Crystal record: ZnSiH6 (Imma)

ZnSiH6 was built from ZnGeH6 (Imma; itself made from AlH3 by substitution) by replacing Ge by Si.

PBE: plane-wave DFT (VASP), gave the structure
PET-OMat-S: machine-learned potential, relaxed for itself

Computing times, on virtual CPUs of a shared server
Method | k-points | One run
PBE (VASP) | 6×6×6 | 3.2 min on 1 CPU
PET-OMat-S | n/a | under 1 s on 1 CPU
One run is the wall time to compute the 16-atom cell from scratch, at fixed geometry with those k-points, plus any analysis of its bands, orbitals and charges, which differs between methods.

data_ZnSiH6
_symmetry_space_group_name_H-M 'Imma'
_symmetry_Int_Tables_number 74
_cell_length_a 6.357
_cell_length_b 6.415
_cell_length_c 9.33
_cell_angle_alpha 90
_cell_angle_beta 90
_cell_angle_gamma 90
loop_
_atom_site_label
_atom_site_fract_x
_atom_site_fract_y
_atom_site_fract_z
H1 0.1773 0.0422 0.6154
H2 0 0.25 0.4486
H3 0 0.75 0.1876
Zn1 0.25 0.25 0.75
Si1 0 0 0.5

Zn has 6 H at 1.69 to 1.89 Å; Si has 6 H at 1.58 to 1.67 Å.

At 0 K, PET-OMat-S finds no imaginary vibration at the zone centre. In PBE it is unstable against its elements.

Band gap (eV): PBE gives 1.35
Formation energy (eV/atom): PBE gives 0.186, PET-OMat-S gives 0.166
Volume per atom (Å³): PBE gives 11.89, PET-OMat-S gives 12.06
Bulk modulus (GPa): PET-OMat-S gives 25

In PBE the gap is indirect; the valence edge is mainly H s.